Relaxed structures: Cs2LiLaCl6

In Cs2LiLaCl6, every Cl atom was replaced by F, Br or I. Each began in the structure of Cs2LiLaCl6, and the atoms and the lattice relaxed within its symmetry.

Cs2LiLaCl6 (Fm-3m), relaxed in r2SCAN (our DFT code):
{"group": "Fm-3m", "cell": {"a": 10.727}, "sites": [["Cl", "24e", 0, 0, 0.2584], ["Cs", "8c", 0.25, 0.25, 0.25], ["La", "4a", 0, 0, 0], ["Li", "4b", 0, 0, 0.5]]}

Cs2LiLaCl6 (Fm-3m), relaxed in BLYP (SIESTA):
{"group": "Fm-3m", "cell": {"a": 11.072}, "sites": [["Cl", "24e", 0, 0, 0.2556], ["Cs", "8c", 0.25, 0.25, 0.25], ["La", "4a", 0, 0, 0], ["Li", "4b", 0, 0, 0.5]]}

Cs2LiLaF6 (Fm-3m), relaxed in PBEsol (our DFT code):
{"group": "Fm-3m", "cell": {"a": 8.934}, "sites": [["Cs", "8c", 0.25, 0.25, 0.25], ["F", "24e", 0, 0, 0.2587], ["La", "4a", 0, 0, 0], ["Li", "4b", 0, 0, 0.5]]}

Cs2LiLaF6 (Fm-3m), relaxed in LDA (GPAW):
{"group": "Fm-3m", "cell": {"a": 8.703}, "sites": [["Cs", "8c", 0.25, 0.25, 0.25], ["F", "24e", 0, 0, 0.2629], ["La", "4a", 0, 0, 0], ["Li", "4b", 0, 0, 0.5]]}

Cs2LiLaF6 (Fm-3m), relaxed in BLYP (SIESTA):
{"group": "Fm-3m", "cell": {"a": 9.249}, "sites": [["Cs", "8c", 0.25, 0.25, 0.25], ["F", "24e", 0, 0, 0.2559], ["La", "4a", 0, 0, 0], ["Li", "4b", 0, 0, 0.5]]}

Cs2LiLaBr6 (Fm-3m), relaxed in r2SCAN (our DFT code):
{"group": "Fm-3m", "cell": {"a": 11.32}, "sites": [["Br", "24e", 0, 0, 0.2578], ["Cs", "8c", 0.25, 0.25, 0.25], ["La", "4a", 0, 0, 0], ["Li", "4b", 0, 0, 0.5]]}

Cs2LiLaBr6 (Fm-3m), relaxed in PBEsol (our DFT code):
{"group": "Fm-3m", "cell": {"a": 11.151}, "sites": [["Br", "24e", 0, 0, 0.2587], ["Cs", "8c", 0.25, 0.25, 0.25], ["La", "4a", 0, 0, 0], ["Li", "4b", 0, 0, 0.5]]}

Cs2LiLaBr6 (Fm-3m), relaxed in LDA (GPAW):
{"group": "Fm-3m", "cell": {"a": 10.936}, "sites": [["Br", "24e", 0, 0, 0.261], ["Cs", "8c", 0.25, 0.25, 0.25], ["La", "4a", 0, 0, 0], ["Li", "4b", 0, 0, 0.5]]}

Cs2LiLaBr6 (Fm-3m), relaxed in BLYP (SIESTA):
{"group": "Fm-3m", "cell": {"a": 11.692}, "sites": [["Br", "24e", 0, 0, 0.2552], ["Cs", "8c", 0.25, 0.25, 0.25], ["La", "4a", 0, 0, 0], ["Li", "4b", 0, 0, 0.5]]}

Cs2LiLaI6 (Fm-3m), unstable to distortion according to a learned potential, relaxed in r2SCAN (our DFT code):
{"group": "Fm-3m", "cell": {"a": 12.245}, "sites": [["Cs", "8c", 0.25, 0.25, 0.25], ["I", "24e", 0, 0, 0.2567], ["La", "4a", 0, 0, 0], ["Li", "4b", 0, 0, 0.5]]}

Cs2LiLaI6 (Fm-3m), unstable to distortion according to a learned potential, relaxed in LDA (GPAW):
{"group": "Fm-3m", "cell": {"a": 11.792}, "sites": [["Cs", "8c", 0.25, 0.25, 0.25], ["I", "24e", 0, 0, 0.26], ["La", "4a", 0, 0, 0], ["Li", "4b", 0, 0, 0.5]]}

Cs2LiLaI6 (Fm-3m), unstable to distortion according to a learned potential, relaxed in BLYP (SIESTA):
{"group": "Fm-3m", "cell": {"a": 12.634}, "sites": [["Cs", "8c", 0.25, 0.25, 0.25], ["I", "24e", 0, 0, 0.2543], ["La", "4a", 0, 0, 0], ["Li", "4b", 0, 0, 0.5]]}

Cs2LiLaBr6 (Fm-3m), held on the lattice of Cs2LiLaCl6, relaxed in r2SCAN (our DFT code):
{"group": "Fm-3m", "cell": {"a": 10.727}, "sites": [["Br", "24e", 0, 0, 0.2639], ["Cs", "8c", 0.25, 0.25, 0.25], ["La", "4a", 0, 0, 0], ["Li", "4b", 0, 0, 0.5]]}

Cs2LiLaBr6 (Fm-3m), held on the lattice of Cs2LiLaCl6, relaxed in PBEsol (our DFT code):
{"group": "Fm-3m", "cell": {"a": 10.589}, "sites": [["Br", "24e", 0, 0, 0.2645], ["Cs", "8c", 0.25, 0.25, 0.25], ["La", "4a", 0, 0, 0], ["Li", "4b", 0, 0, 0.5]]}

Cs2LiLaBr6 (Fm-3m), held on the lattice of Cs2LiLaCl6, relaxed in LDA (GPAW):
{"group": "Fm-3m", "cell": {"a": 10.375}, "sites": [["Br", "24e", 0, 0, 0.2662], ["Cs", "8c", 0.25, 0.25, 0.25], ["La", "4a", 0, 0, 0], ["Li", "4b", 0, 0, 0.5]]}

Cs2LiLaBr6 (Fm-3m), held on the lattice of Cs2LiLaCl6, relaxed in BLYP (SIESTA):
{"group": "Fm-3m", "cell": {"a": 11.074}, "sites": [["Br", "24e", 0, 0, 0.2618], ["Cs", "8c", 0.25, 0.25, 0.25], ["La", "4a", 0, 0, 0], ["Li", "4b", 0, 0, 0.5]]}
